Relaxed structures: TaWS4

In TaWS4, one S atom in 16 (next to 3 Ta) was replaced by P, As or Br. All runs used one cell of 24 atoms, in which the atoms and the lattice relaxed.

P substituting for S (next to 3 Ta) in TaWS4 (P-6m2), 1 in 16, relaxed in PBE+D3(BJ) (VASP):
{"group": "P3m1", "cell": {"a": 6.457, "c": 12.012}, "sites": [["P", "1a", 0, 0, 0.8636], ["S", "1a", 0, 0, 0.1341], ["S", "1b", "1/3", "2/3", 0.372], ["S", "1b", "1/3", "2/3", 0.6294], ["S", "3d", 0.0002, 0.5001, 0.1322], ["S", "3d", 0.0006, 0.5003, 0.8673], ["S", "3d", 0.3321, 0.166, 0.6294], ["S", "3d", 0.3339, 0.1669, 0.3718], ["Ta", "1b", "1/3", "2/3", 0.9998], ["Ta", "3d", 0.329, 0.1645, 0.9988], ["W", "1a", 0, 0, 0.5001], ["W", "3d", 0.5, 0, 0.5008]]}

As substituting for S (next to 3 Ta) in TaWS4 (P-6m2), 1 in 16, relaxed in PBE+D3(BJ) (VASP):
{"group": "P3m1", "cell": {"a": 6.438, "c": 12.144}, "sites": [["As", "1a", 0, 0, 0.847], ["S", "1a", 0, 0, 0.1365], ["S", "1b", "1/3", "2/3", 0.3716], ["S", "1b", "1/3", "2/3", 0.6272], ["S", "3d", 0.333, 0.1665, 0.6268], ["S", "3d", 0.3336, 0.1668, 0.3715], ["S", "3d", 0.5003, 0.0006, 0.8713], ["S", "3d", 0.5011, 0.0021, 0.1334], ["Ta", "1b", "1/3", "2/3", 0.0008], ["Ta", "3d", 0.3272, 0.1636, 0.0039], ["W", "1a", 0, 0, 0.4989], ["W", "3d", 0.0002, 0.5001, 0.4992]]}

Br substituting for S (next to 3 Ta) in TaWS4 (P-6m2), 1 in 16, relaxed in PBE+D3(BJ) (VASP):
{"group": "P3m1", "cell": {"a": 6.462, "c": 12.174}, "sites": [["Br", "1a", 0, 0, 0.8572], ["S", "1a", 0, 0, 0.1256], ["S", "1b", "1/3", "2/3", 0.3708], ["S", "1b", "1/3", "2/3", 0.6253], ["S", "3d", 0.0014, 0.5007, 0.1363], ["S", "3d", 0.0022, 0.5011, 0.8719], ["S", "3d", 0.3328, 0.1664, 0.3708], ["S", "3d", 0.3345, 0.1672, 0.6248], ["Ta", "1b", "1/3", "2/3", 0.0045], ["Ta", "3d", 0.35, 0.175, 0.0045], ["W", "1a", 0, 0, 0.4981], ["W", "3d", 0.0003, 0.5001, 0.4978]]}
